Relaxed structures: SrMg6Zn4

In SrMg6Zn4, every Mg atom was replaced by Li, Al, Cd or In. Each began in the structure of SrMg6Zn4, and the atoms and the lattice relaxed within its symmetry.

SrMg6Zn4 (P-6m2), relaxed in PBEsol (our DFT code):
{"group": "P-6m2", "cell": {"a": 7.702, "c": 4.463}, "sites": [["Mg", "3j", 0.5324, 0.0649, 0], ["Mg", "3k", 0.2015, 0.403, 0.5], ["Sr", "1a", 0, 0, 0], ["Zn", "1c", "1/3", "2/3", 0], ["Zn", "3k", 0.4296, 0.2148, 0.5]]}

SrMg6Zn4 (P-6m2), relaxed in r2SCAN+rVV10+SOC (our DFT code):
{"group": "P-6m2", "cell": {"a": 7.707, "c": 4.474}, "sites": [["Mg", "3j", 0.5325, 0.065, 0], ["Mg", "3k", 0.2024, 0.4047, 0.5], ["Sr", "1a", 0, 0, 0], ["Zn", "1c", "1/3", "2/3", 0], ["Zn", "3k", 0.4293, 0.2147, 0.5]]}

SrMg6Zn4 (P-6m2), relaxed in OFR2 (VASP):
{"group": "P-6m2", "cell": {"a": 7.67, "c": 4.447}, "sites": [["Mg", "3j", 0.5325, 0.065, 0], ["Mg", "3k", 0.2027, 0.4053, 0.5], ["Sr", "1a", 0, 0, 0], ["Zn", "1c", "1/3", "2/3", 0], ["Zn", "3k", 0.4284, 0.2142, 0.5]]}

SrMg6Zn4 (P-6m2), relaxed in HSE06 (our DFT code):
{"group": "P-6m2", "cell": {"a": 7.824, "c": 4.53}, "sites": [["Mg", "3j", 0.5327, 0.0654, 0], ["Mg", "3k", 0.2028, 0.4056, 0.5], ["Sr", "1a", 0, 0, 0], ["Zn", "1c", "1/3", "2/3", 0], ["Zn", "3k", 0.4272, 0.2136, 0.5]]}

SrMg6Zn4 (P-6m2), relaxed in HISS (our DFT code):
{"group": "P-6m2", "cell": {"a": 7.815, "c": 4.53}, "sites": [["Mg", "3j", 0.5326, 0.0652, 0], ["Mg", "3k", 0.2028, 0.4055, 0.5], ["Sr", "1a", 0, 0, 0], ["Zn", "1c", "1/3", "2/3", 0], ["Zn", "3k", 0.429, 0.2145, 0.5]]}

SrMg6Zn4 (P-6m2), relaxed in vdW-DF-C09 (SIESTA):
{"group": "P-6m2", "cell": {"a": 7.694, "c": 4.46}, "sites": [["Mg", "3j", 0.5324, 0.0648, 0], ["Mg", "3k", 0.2015, 0.4029, 0.5], ["Sr", "1a", 0, 0, 0], ["Zn", "1c", "1/3", "2/3", 0], ["Zn", "3k", 0.4306, 0.2153, 0.5]]}

SrLi6Zn4 (P-6m2), relaxed in PBEsol (our DFT code):
{"group": "P-6m2", "cell": {"a": 7.341, "c": 4.444}, "sites": [["Li", "3j", 0.5356, 0.0712, 0], ["Li", "3k", 0.2058, 0.4116, 0.5], ["Sr", "1a", 0, 0, 0], ["Zn", "1c", "1/3", "2/3", 0], ["Zn", "3k", 0.4324, 0.2162, 0.5]]}

SrLi6Zn4 (P-6m2), relaxed in r2SCAN+rVV10+SOC (our DFT code):
{"group": "P-6m2", "cell": {"a": 7.374, "c": 4.477}, "sites": [["Li", "3j", 0.5356, 0.0711, 0], ["Li", "3k", 0.2057, 0.4114, 0.5], ["Sr", "1a", 0, 0, 0], ["Zn", "1c", "1/3", "2/3", 0], ["Zn", "3k", 0.4343, 0.2172, 0.5]]}

SrLi6Zn4 (P-6m2), relaxed in HSE06 (our DFT code):
{"group": "P-6m2", "cell": {"a": 7.499, "c": 4.531}, "sites": [["Li", "3j", 0.536, 0.072, 0], ["Li", "3k", 0.2061, 0.4121, 0.5], ["Sr", "1a", 0, 0, 0], ["Zn", "1c", "1/3", "2/3", 0], ["Zn", "3k", 0.4314, 0.2157, 0.5]]}

SrLi6Zn4 (P-6m2), relaxed in HISS (our DFT code):
{"group": "P-6m2", "cell": {"a": 7.515, "c": 4.55}, "sites": [["Li", "3j", 0.5362, 0.0723, 0], ["Li", "3k", 0.2055, 0.4111, 0.5], ["Sr", "1a", 0, 0, 0], ["Zn", "1c", "1/3", "2/3", 0], ["Zn", "3k", 0.4333, 0.2167, 0.5]]}

SrLi6Zn4 (P-6m2), relaxed in vdW-DF-C09 (SIESTA):
{"group": "P-6m2", "cell": {"a": 7.345, "c": 4.405}, "sites": [["Li", "3j", 0.5358, 0.0715, 0], ["Li", "3k", 0.2059, 0.4118, 0.5], ["Sr", "1a", 0, 0, 0], ["Zn", "1c", "1/3", "2/3", 0], ["Zn", "3k", 0.429, 0.2145, 0.5]]}

SrAl6Zn4 (P-6m2), relaxed in PBEsol (our DFT code):
{"group": "P-6m2", "cell": {"a": 7.361, "c": 4.145}, "sites": [["Al", "3j", 0.5335, 0.067, 0], ["Al", "3k", 0.2045, 0.4089, 0.5], ["Sr", "1a", 0, 0, 0], ["Zn", "1c", "1/3", "2/3", 0], ["Zn", "3k", 0.4094, 0.2047, 0.5]]}

SrAl6Zn4 (P-6m2), relaxed in r2SCAN+rVV10+SOC (our DFT code):
{"group": "P-6m2", "cell": {"a": 7.356, "c": 4.147}, "sites": [["Al", "3j", 0.5337, 0.0675, 0], ["Al", "3k", 0.2054, 0.4107, 0.5], ["Sr", "1a", 0, 0, 0], ["Zn", "1c", "1/3", "2/3", 0], ["Zn", "3k", 0.4088, 0.2044, 0.5]]}

SrAl6Zn4 (P-6m2), relaxed in OFR2 (VASP):
{"group": "P-6m2", "cell": {"a": 7.35, "c": 4.136}, "sites": [["Al", "3j", 0.5337, 0.0675, 0], ["Al", "3k", 0.2051, 0.4102, 0.5], ["Sr", "1a", 0, 0, 0], ["Zn", "1c", "1/3", "2/3", 0], ["Zn", "3k", 0.4084, 0.2042, 0.5]]}

SrAl6Zn4 (P-6m2), relaxed in HSE06 (our DFT code):
{"group": "P-6m2", "cell": {"a": 7.456, "c": 4.196}, "sites": [["Al", "3j", 0.5336, 0.0671, 0], ["Al", "3k", 0.2053, 0.4106, 0.5], ["Sr", "1a", 0, 0, 0], ["Zn", "1c", "1/3", "2/3", 0], ["Zn", "3k", 0.4084, 0.2042, 0.5]]}

SrAl6Zn4 (P-6m2), relaxed in HISS (our DFT code):
{"group": "P-6m2", "cell": {"a": 7.428, "c": 4.176}, "sites": [["Al", "3j", 0.5335, 0.067, 0], ["Al", "3k", 0.2053, 0.4107, 0.5], ["Sr", "1a", 0, 0, 0], ["Zn", "1c", "1/3", "2/3", 0], ["Zn", "3k", 0.4086, 0.2043, 0.5]]}

SrAl6Zn4 (P-6m2), relaxed in vdW-DF-C09 (SIESTA):
{"group": "P-6m2", "cell": {"a": 7.383, "c": 4.184}, "sites": [["Al", "3j", 0.534, 0.068, 0], ["Al", "3k", 0.2038, 0.4076, 0.5], ["Sr", "1a", 0, 0, 0], ["Zn", "1c", "1/3", "2/3", 0], ["Zn", "3k", 0.4116, 0.2058, 0.5]]}

SrCd6Zn4 (P-6m2), relaxed in PBEsol (our DFT code):
{"group": "P-6m2", "cell": {"a": 7.631, "c": 4.425}, "sites": [["Cd", "3j", 0.5352, 0.0704, 0], ["Cd", "3k", 0.2008, 0.4015, 0.5], ["Sr", "1a", 0, 0, 0], ["Zn", "1c", "1/3", "2/3", 0], ["Zn", "3k", 0.4161, 0.2081, 0.5]]}

SrCd6Zn4 (P-6m2), relaxed in r2SCAN+rVV10+SOC (our DFT code):
{"group": "P-6m2", "cell": {"a": 7.649, "c": 4.441}, "sites": [["Cd", "3j", 0.5351, 0.0701, 0], ["Cd", "3k", 0.2009, 0.4019, 0.5], ["Sr", "1a", 0, 0, 0], ["Zn", "1c", "1/3", "2/3", 0], ["Zn", "3k", 0.4167, 0.2084, 0.5]]}

SrCd6Zn4 (P-6m2), relaxed in OFR2 (VASP):
{"group": "P-6m2", "cell": {"a": 7.657, "c": 4.438}, "sites": [["Cd", "3j", 0.5352, 0.0705, 0], ["Cd", "3k", 0.2008, 0.4016, 0.5], ["Sr", "1a", 0, 0, 0], ["Zn", "1c", "1/3", "2/3", 0], ["Zn", "3k", 0.4161, 0.208, 0.5]]}

SrCd6Zn4 (P-6m2), relaxed in HSE06 (our DFT code):
{"group": "P-6m2", "cell": {"a": 7.798, "c": 4.52}, "sites": [["Cd", "3j", 0.5356, 0.0711, 0], ["Cd", "3k", 0.2017, 0.4033, 0.5], ["Sr", "1a", 0, 0, 0], ["Zn", "1c", "1/3", "2/3", 0], ["Zn", "3k", 0.4134, 0.2067, 0.5]]}

SrCd6Zn4 (P-6m2), relaxed in HISS (our DFT code):
{"group": "P-6m2", "cell": {"a": 7.767, "c": 4.504}, "sites": [["Cd", "3j", 0.5356, 0.0712, 0], ["Cd", "3k", 0.2022, 0.4044, 0.5], ["Sr", "1a", 0, 0, 0], ["Zn", "1c", "1/3", "2/3", 0], ["Zn", "3k", 0.4134, 0.2067, 0.5]]}

SrCd6Zn4 (P-6m2), relaxed in vdW-DF-C09 (SIESTA):
{"group": "P-6m2", "cell": {"a": 7.63, "c": 4.43}, "sites": [["Cd", "3j", 0.5343, 0.0687, 0], ["Cd", "3k", 0.1997, 0.3995, 0.5], ["Sr", "1a", 0, 0, 0], ["Zn", "1c", "1/3", "2/3", 0], ["Zn", "3k", 0.4215, 0.2107, 0.5]]}

SrIn6Zn4 (P-6m2), relaxed in PBEsol (our DFT code):
{"group": "P-6m2", "cell": {"a": 8.073, "c": 4.377}, "sites": [["In", "3j", 0.5306, 0.0612, 0], ["In", "3k", 0.1939, 0.3878, 0.5], ["Sr", "1a", 0, 0, 0], ["Zn", "1c", "1/3", "2/3", 0], ["Zn", "3k", 0.4225, 0.2112, 0.5]]}

SrIn6Zn4 (P-6m2), relaxed in r2SCAN+rVV10+SOC (our DFT code):
{"group": "P-6m2", "cell": {"a": 8.112, "c": 4.324}, "sites": [["In", "3j", 0.5304, 0.0608, 0], ["In", "3k", 0.1941, 0.3882, 0.5], ["Sr", "1a", 0, 0, 0], ["Zn", "1c", "1/3", "2/3", 0], ["Zn", "3k", 0.419, 0.2095, 0.5]]}

SrIn6Zn4 (P-6m2), relaxed in OFR2 (VASP):
{"group": "P-6m2", "cell": {"a": 8.104, "c": 4.328}, "sites": [["In", "3j", 0.5305, 0.0611, 0], ["In", "3k", 0.1941, 0.3881, 0.5], ["Sr", "1a", 0, 0, 0], ["Zn", "1c", "1/3", "2/3", 0], ["Zn", "3k", 0.4189, 0.2094, 0.5]]}

SrIn6Zn4 (P-6m2), relaxed in HSE06 (our DFT code):
{"group": "P-6m2", "cell": {"a": 8.226, "c": 4.432}, "sites": [["In", "3j", 0.5304, 0.0609, 0], ["In", "3k", 0.1949, 0.3898, 0.5], ["Sr", "1a", 0, 0, 0], ["Zn", "1c", "1/3", "2/3", 0], ["Zn", "3k", 0.4193, 0.2097, 0.5]]}

SrIn6Zn4 (P-6m2), relaxed in HISS (our DFT code):
{"group": "P-6m2", "cell": {"a": 8.192, "c": 4.386}, "sites": [["In", "3j", 0.5303, 0.0605, 0], ["In", "3k", 0.1951, 0.3901, 0.5], ["Sr", "1a", 0, 0, 0], ["Zn", "1c", "1/3", "2/3", 0], ["Zn", "3k", 0.4185, 0.2093, 0.5]]}

SrIn6Zn4 (P-6m2), relaxed in vdW-DF-C09 (SIESTA):
{"group": "P-6m2", "cell": {"a": 8.026, "c": 4.524}, "sites": [["In", "3j", 0.5316, 0.0633, 0], ["In", "3k", 0.1933, 0.3865, 0.5], ["Sr", "1a", 0, 0, 0], ["Zn", "1c", "1/3", "2/3", 0], ["Zn", "3k", 0.432, 0.216, 0.5]]}

SrLi6Zn4 (P-6m2), held on the lattice of SrMg6Zn4, relaxed in r2SCAN (our DFT code):
{"group": "P-6m2", "cell": {"a": 7.736, "c": 4.488}, "sites": [["Li", "3j", 0.5343, 0.0686, 0], ["Li", "3k", 0.2063, 0.4127, 0.5], ["Sr", "1a", 0, 0, 0], ["Zn", "1c", "1/3", "2/3", 0], ["Zn", "3k", 0.4396, 0.2198, 0.5]]}

SrLi6Zn4 (P-6m2), held on the lattice of SrMg6Zn4, relaxed in PBEsol (our DFT code):
{"group": "P-6m2", "cell": {"a": 7.702, "c": 4.464}, "sites": [["Li", "3j", 0.5344, 0.0688, 0], ["Li", "3k", 0.2062, 0.4123, 0.5], ["Sr", "1a", 0, 0, 0], ["Zn", "1c", "1/3", "2/3", 0], ["Zn", "3k", 0.4379, 0.219, 0.5]]}

SrLi6Zn4 (P-6m2), held on the lattice of SrMg6Zn4, relaxed in r2SCAN+rVV10+SOC (our DFT code):
{"group": "P-6m2", "cell": {"a": 7.707, "c": 4.475}, "sites": [["Li", "3j", 0.5344, 0.0687, 0], ["Li", "3k", 0.2061, 0.4122, 0.5], ["Sr", "1a", 0, 0, 0], ["Zn", "1c", "1/3", "2/3", 0], ["Zn", "3k", 0.4393, 0.2197, 0.5]]}

SrLi6Zn4 (P-6m2), held on the lattice of SrMg6Zn4, relaxed in HSE06 (our DFT code):
{"group": "P-6m2", "cell": {"a": 7.826, "c": 4.529}, "sites": [["Li", "3j", 0.5349, 0.0698, 0], ["Li", "3k", 0.2066, 0.4131, 0.5], ["Sr", "1a", 0, 0, 0], ["Zn", "1c", "1/3", "2/3", 0], ["Zn", "3k", 0.4354, 0.2177, 0.5]]}

SrLi6Zn4 (P-6m2), held on the lattice of SrMg6Zn4, relaxed in HISS (our DFT code):
{"group": "P-6m2", "cell": {"a": 7.816, "c": 4.53}, "sites": [["Li", "3j", 0.5351, 0.0702, 0], ["Li", "3k", 0.206, 0.4119, 0.5], ["Sr", "1a", 0, 0, 0], ["Zn", "1c", "1/3", "2/3", 0], ["Zn", "3k", 0.4372, 0.2186, 0.5]]}

SrLi6Zn4 (P-6m2), held on the lattice of SrMg6Zn4, relaxed in vdW-DF-C09 (SIESTA):
{"group": "P-6m2", "cell": {"a": 7.694, "c": 4.461}, "sites": [["Li", "3j", 0.5346, 0.0691, 0], ["Li", "3k", 0.2064, 0.4128, 0.5], ["Sr", "1a", 0, 0, 0], ["Zn", "1c", "1/3", "2/3", 0], ["Zn", "3k", 0.4331, 0.2166, 0.5]]}
